Relaxed structures: CaMgGe

One point defect at a time was put into CaMgGe: Mg vacancy; Ge vacancy (next to 3 Ca and 6 Mg). The perfect cell has 27 atoms. Its lattice was held, and the atoms relaxed.

CaMgGe (P31m), relaxed in r2SCAN:
{"group": "P31m", "cell": {"a": 7.309, "c": 4.476}, "sites": [["Ca", "3c", 0, 0.5774, 0], ["Ge", "1a", 0, 0, 0.9998], ["Ge", "2b", "1/3", "2/3", 0.5], ["Mg", "3c", 0, 0.252, 0.5]]}

CaMgGe (P31m), relaxed in PBEsol:
{"group": "P31m", "cell": {"a": 7.264, "c": 4.446}, "sites": [["Ca", "3c", 0, 0.5768, 0.9999], ["Ge", "1a", 0, 0, 0.0002], ["Ge", "2b", "1/3", "2/3", 0.5], ["Mg", "3c", 0, 0.2509, 0.5]]}

CaMgGe (P31m), relaxed in r2SCAN+rVV10:
{"group": "P31m", "cell": {"a": 7.287, "c": 4.462}, "sites": [["Ca", "3c", 0, 0.577, 0], ["Ge", "1a", 0, 0, 0.0002], ["Ge", "2b", "1/3", "2/3", 0.5], ["Mg", "3c", 0, 0.2517, 0.5]]}

A neutral Mg vacancy in CaMgGe (P31m), 27-atom cell, relaxed in r2SCAN:
26
Lattice="3.6544 6.3297 -4.4765 3.6544 -6.3297 -4.4765 -7.3089 0 -4.4765" pbc="T T T"
Ge 0.054 0 -13.344
Mg 0.911 -1.594 -11.175
Mg 0.911 1.594 -11.175
Ca 3.237 0 -9.097
Ca -1.573 -2.692 -8.971
Ge 0.011 0 -8.974
Ca -1.573 2.692 -8.971
Ge -0.081 -4.091 -6.695
Ge -3.668 -2.082 -6.704
Ge 3.663 -2.119 -6.739
Mg 0.937 -1.545 -6.738
Mg -1.815 0 -6.709
Mg 5.499 0 -6.737
Mg 0.937 1.545 -6.738
Ge -3.668 2.082 -6.704
Ge 3.663 2.119 -6.739
Ge -0.081 4.091 -6.695
Ca 2.089 -3.647 -4.498
Ge 0.066 0 -4.55
Ca 3.105 0 -4.491
Ca 2.089 3.647 -4.498
Ca -1.565 -2.615 -4.426
Ca -1.565 2.615 -4.426
Ca -4.121 0 -4.332
Mg 0.841 -1.515 -2.228
Mg 0.841 1.515 -2.228

A neutral Mg vacancy in CaMgGe (P31m), 27-atom cell, relaxed in PBEsol:
26
Lattice="3.6321 6.291 -4.4456 3.6321 -6.291 -4.4456 -7.2642 0 -4.4456" pbc="T T T"
Ge 0.038 0 -13.263
Mg 0.91 -1.58 -11.102
Mg -1.791 0 -11.126
Mg 0.91 1.58 -11.102
Ca 3.229 0 -9.029
Ca -1.562 -2.68 -8.906
Ge 0.018 0 -8.911
Ca -1.562 2.68 -8.906
Ge -0.055 -4.085 -6.653
Ge -3.655 -2.071 -6.658
Ge 3.642 -2.099 -6.69
Mg 0.93 -1.532 -6.69
Mg -1.802 0 -6.667
Mg 0.93 1.532 -6.69
Ge -3.655 2.071 -6.658
Ge 3.642 2.099 -6.69
Ge -0.055 4.085 -6.653
Ca 2.075 -3.616 -4.46
Ge 0.045 0 -4.507
Ca 3.08 0 -4.455
Ca 2.075 3.616 -4.46
Ca -1.556 -2.614 -4.407
Ca -1.556 2.614 -4.407
Ca -4.09 0 -4.312
Mg 0.819 -1.507 -2.211
Mg 0.819 1.507 -2.211

A neutral Mg vacancy in CaMgGe (P31m), 27-atom cell, relaxed in r2SCAN+rVV10:
26
Lattice="3.6433 6.3105 -4.4625 3.6433 -6.3105 -4.4625 -7.2867 0 -4.4625" pbc="T T T"
Ge 0.05 0 -13.305
Mg -1.802 0 -11.176
Mg 0.909 -1.588 -11.14
Mg 0.909 1.588 -11.14
Ca 3.234 0 -9.069
Ca -1.57 -2.687 -8.943
Ge 0.013 0 -8.946
Ca -1.57 2.687 -8.943
Ge -0.076 -4.082 -6.675
Ge -3.658 -2.076 -6.683
Ge 3.652 -2.111 -6.717
Mg 0.934 -1.539 -6.718
Mg -1.808 0 -6.689
Mg 0.934 1.539 -6.718
Ge -3.658 2.076 -6.683
Ge 3.652 2.111 -6.717
Ge -0.076 4.082 -6.675
Ca 2.081 -3.633 -4.483
Ge 0.062 0 -4.533
Ca 3.096 0 -4.475
Ca 2.081 3.633 -4.483
Ca -1.562 -2.61 -4.413
Ca -1.562 2.61 -4.413
Ca -4.103 0 -4.32
Mg 0.833 -1.51 -2.22
Mg 0.833 1.51 -2.22

A neutral Ge vacancy (next to 3 Ca and 6 Mg) in CaMgGe (P31m), 27-atom cell, spin-polarized, relaxed in r2SCAN:
{"group": "R3m", "cell": {"a": 12.659, "c": 13.429}, "sites": [["Ca", "9b", 0.0521, 0.5261, 0.9991], ["Ca", "9b", 0.0522, 0.5261, 0.6666], ["Ca", "9b", 0.0604, 0.5302, 0.3341], ["Ge", "3a", 0, 0, 0.0043], ["Ge", "3a", 0, 0, 0.3289], ["Ge", "18c", 0.0013, 0.3335, 0.5], ["Mg", "9b", 0.1642, 0.0821, 0.4961], ["Mg", "9b", 0.1659, 0.083, 0.8385], ["Mg", "9b", 0.1673, 0.0837, 0.1657]]}

A neutral Ge vacancy (next to 3 Ca and 6 Mg) in CaMgGe (P31m), 27-atom cell, spin-polarized, relaxed in PBEsol:
{"group": "R3m", "cell": {"a": 12.582, "c": 13.337}, "sites": [["Ca", "9b", 0.0519, 0.5259, 0.6664], ["Ca", "9b", 0.0529, 0.5265, 0.9996], ["Ca", "9b", 0.0561, 0.5281, 0.3337], ["Ge", "3a", 0, 0, 0.0028], ["Ge", "3a", 0, 0, 0.3308], ["Ge", "18c", 0.0013, 0.3336, 0.4999], ["Mg", "9b", 0.1645, 0.0823, 0.4992], ["Mg", "9b", 0.1651, 0.0826, 0.835], ["Mg", "9b", 0.1669, 0.0835, 0.1661]]}

A neutral Ge vacancy (next to 3 Ca and 6 Mg) in CaMgGe (P31m), 27-atom cell, spin-polarized, relaxed in r2SCAN+rVV10:
{"group": "R3m", "cell": {"a": 12.621, "c": 13.387}, "sites": [["Ca", "9b", 0.0519, 0.526, 0.6666], ["Ca", "9b", 0.0522, 0.5261, 0.9991], ["Ca", "9b", 0.0602, 0.5301, 0.3341], ["Ge", "3a", 0, 0, 0.0042], ["Ge", "3a", 0, 0, 0.3289], ["Ge", "18c", 0.0013, 0.3335, 0.5], ["Mg", "9b", 0.1641, 0.082, 0.4964], ["Mg", "9b", 0.1658, 0.0829, 0.8382], ["Mg", "9b", 0.1673, 0.0836, 0.1656]]}
